Relaxed structures: MgCd3Te4

In MgCd3Te4, every Te atom was replaced by S or Se. Each began in the structure of MgCd3Te4, and the atoms and the lattice relaxed within its symmetry.

MgCd3S4 (P3m1), relaxed in PBE (VASP):
{"group": "P3m1", "cell": {"a": 4.162, "c": 13.508}, "sites": [["Cd", "1b", "1/3", "2/3", 0.5001], ["Cd", "1c", "2/3", "1/3", 0.2445], ["Cd", "1c", "2/3", "1/3", 0.755], ["Mg", "1b", "1/3", "2/3", 0.0024], ["S", "1b", "1/3", "2/3", 0.3096], ["S", "1b", "1/3", "2/3", 0.8197], ["S", "1c", "2/3", "1/3", 0.0542], ["S", "1c", "2/3", "1/3", 0.5645]]}

MgCd3Se4 (P3m1), relaxed in PBE (VASP):
{"group": "P3m1", "cell": {"a": 4.355, "c": 14.172}, "sites": [["Cd", "1b", "1/3", "2/3", 0.4999], ["Cd", "1c", "2/3", "1/3", 0.2451], ["Cd", "1c", "2/3", "1/3", 0.754], ["Mg", "1b", "1/3", "2/3", 0.0024], ["Se", "1b", "1/3", "2/3", 0.3101], ["Se", "1b", "1/3", "2/3", 0.8188], ["Se", "1c", "2/3", "1/3", 0.0555], ["Se", "1c", "2/3", "1/3", 0.5643]]}
